Crystal record: PbCd2Sn2Te5 (Cm)

This crystal was built from PbSn4S5 (I4) by replacing S by Te, then replacing 50% of the Sn by Cd in an ordered pattern.

How was it computed?
r2SCAN: meta-GGA DFT (VASP), gave the structure
PBEsol: plane-wave DFT (VASP), relaxed for itself
PET-OMat-S: machine-learned potential, relaxed for itself
MS0: meta-GGA DFT (VASP), at the r2SCAN geometry

Computing times, on virtual CPUs of a shared Intel Xeon server
Method | k-points | One run
r2SCAN (VASP) | 6×6×6 | not given
r2SCAN (GPAW) | 6×6×6 | 16 min on 8 CPUs
PBEsol (VASP) | 6×6×6 | not given
MS0 (VASP) | 6×6×6 | not given
PET-OMat-S | n/a | under 1 s on 1 CPU
One run is the wall time to compute the 10-atom cell from scratch, at fixed geometry with those k-points, plus any analysis of its bands, orbitals and charges, which differs between methods.

MS0 is the first meta-GGA “made simple”. The density of states is a broadened average over interpolated bands, and can be 20% or more from the value at the Fermi level itself.

What does the calculation predict?
Property | r2SCAN | PBEsol | PET-OMat-S | MS0
Formation energy (eV/atom) | −0.359 | −0.289 | −0.311 | n/a
Volume per atom (Å³) | 31.09 | 29.84 | 31.83 | n/a
Density of states within 0.4 eV of E_F (states/eV per atom) | 0.16 | 0.21 | n/a | 0.20

It has no band gap in r2SCAN, and the states at the Fermi level are mainly Te p and Sn s.

What is known of its stability?
At 0 K, PET-OMat-S finds it unstable, with imaginary vibration at the zone centre (down to 33i cm⁻¹).

Where are the atoms?
The crystal is monoclinic (Cm). Its primitive cell in extended XYZ format, in Å:
10
Lattice="-4.9426 4.9744 3.1676 4.9426 -4.9744 3.1676 4.9324 4.9641 -3.1676" pbc="T T T"
Te 0.084 -0.056 3.102
Te 3.099 0.999 -0.066
Te 0.924 6.873 -0.066
Te 1.935 3.928 3.102
Te 3.825 -1.913 3.102
Cd 2.939 1.051 3.102
Cd 5.949 1.979 -0.066
Sn 1.983 3.975 -0.066
Sn -1.034 2.991 3.102
Pb 0.026 0.027 6.269